Cu2AuAg (Pmm2)

This crystal was modelled from Ni2AuAg (Pmm2; itself made from PtAu by substitution) by replacing Ni by Cu.

We optimised the atoms and lattice with plane-wave PBEsol in VASP, keeping the symmetry. For comparison we relaxed it with the machine-learned potential SevenNet-0.

Computing times, on virtual CPUs of a shared server
Method | k-points | One run
PBEsol (VASP) | 14×9×8 | 2.4 min on 2 CPUs
SevenNet-0 | n/a | under 1 s on 1 CPU
One run is the wall time to compute the 4-atom cell from scratch, at fixed geometry with those k-points, plus any analysis of its bands, orbitals and charges, which differs between methods.

The density of states is a broadened average over interpolated bands, and can be 20% or more from the value at the Fermi level itself. The Fermi velocity is from interpolated bands, which at times puts it 10 to 20% too low.

Property | PBEsol | SevenNet-0
Formation energy (eV/atom) | 0.063 | 0.049
Volume per atom (Å³) | 14.37 | 15.25
Bulk modulus (GPa) | n/a | 117
Density of states at E_F (states/eV per atom) | 0.32 | n/a
Mean Fermi velocity (10⁵ m/s) | 9.3 | n/a

It has no band gap in PBEsol.

At 0 K, SevenNet-0 finds no imaginary vibration in a supercell of 64 atoms. In PBEsol it is unstable against its elements.

The crystal is orthorhombic (Pmm2). Its primitive cell in fractional coordinates:
a, b, c = 2.776, 4.315, 4.797 Å; α, β, γ = 90°, 90°, 90°
Cu 0 0 0.3354
Cu 0.5 0 0.8304
Ag 0 0.5 0.0005
Au 0.5 0.5 0.5003